Relaxed structures: SrFCl

In SrFCl, every Sr atom was replaced by Ca or Ba. Each began in the structure of SrFCl, and the atoms and the lattice relaxed within its symmetry.

SrFCl (P4/nmm), relaxed in r2SCAN+D3(BJ) (our DFT code):
{"group": "P4/nmm", "origin": 2, "cell": {"a": 4.104, "c": 6.943}, "sites": [["Cl", "2c", 0.25, 0.25, 0.355], ["F", "2a", 0.25, 0.75, 0], ["Sr", "2c", 0.25, 0.25, 0.799]]}

SrFCl (P4/nmm), relaxed in PBEsol (SIESTA):
{"group": "P4/nmm", "origin": 2, "cell": {"a": 4.105, "c": 6.902}, "sites": [["Cl", "2c", 0.25, 0.25, 0.3563], ["F", "2a", 0.25, 0.75, 0], ["Sr", "2c", 0.25, 0.25, 0.7988]]}

CaFCl (P4/nmm), relaxed in PBE (our DFT code):
{"group": "P4/nmm", "origin": 2, "cell": {"a": 3.906, "c": 6.963}, "sites": [["Ca", "2c", 0.25, 0.25, 0.8071], ["Cl", "2c", 0.25, 0.25, 0.3541], ["F", "2a", 0.25, 0.75, 0]]}

CaFCl (P4/nmm), relaxed in r2SCAN+D3(BJ) (our DFT code):
{"group": "P4/nmm", "origin": 2, "cell": {"a": 3.853, "c": 6.799}, "sites": [["Ca", "2c", 0.25, 0.25, 0.8051], ["Cl", "2c", 0.25, 0.25, 0.3549], ["F", "2a", 0.25, 0.75, 0]]}

BaFCl (P4/nmm), relaxed in r2SCAN+D3(BJ) (our DFT code):
{"group": "P4/nmm", "origin": 2, "cell": {"a": 4.384, "c": 7.207}, "sites": [["Ba", "2c", 0.25, 0.25, 0.7953], ["Cl", "2c", 0.25, 0.25, 0.3508], ["F", "2a", 0.25, 0.75, 0]]}

CaFCl (P4/nmm), held on the lattice of SrFCl, relaxed in PBE (our DFT code):
{"group": "P4/nmm", "origin": 2, "cell": {"a": 4.166, "c": 7.057}, "sites": [["Ca", "2c", 0.25, 0.25, 0.8183], ["Cl", "2c", 0.25, 0.25, 0.3453], ["F", "2a", 0.25, 0.75, 0]]}

CaFCl (P4/nmm), held on the lattice of SrFCl, relaxed in r2SCAN+D3(BJ) (our DFT code):
{"group": "P4/nmm", "origin": 2, "cell": {"a": 4.104, "c": 6.943}, "sites": [["Ca", "2c", 0.25, 0.25, 0.8165], ["Cl", "2c", 0.25, 0.25, 0.3464], ["F", "2a", 0.25, 0.75, 0]]}

CaFCl (P4/nmm), held on the lattice of SrFCl, relaxed in PBEsol (SIESTA):
{"group": "P4/nmm", "origin": 2, "cell": {"a": 4.105, "c": 6.901}, "sites": [["Ca", "2c", 0.25, 0.25, 0.8153], ["Cl", "2c", 0.25, 0.25, 0.3492], ["F", "2a", 0.25, 0.75, 0]]}
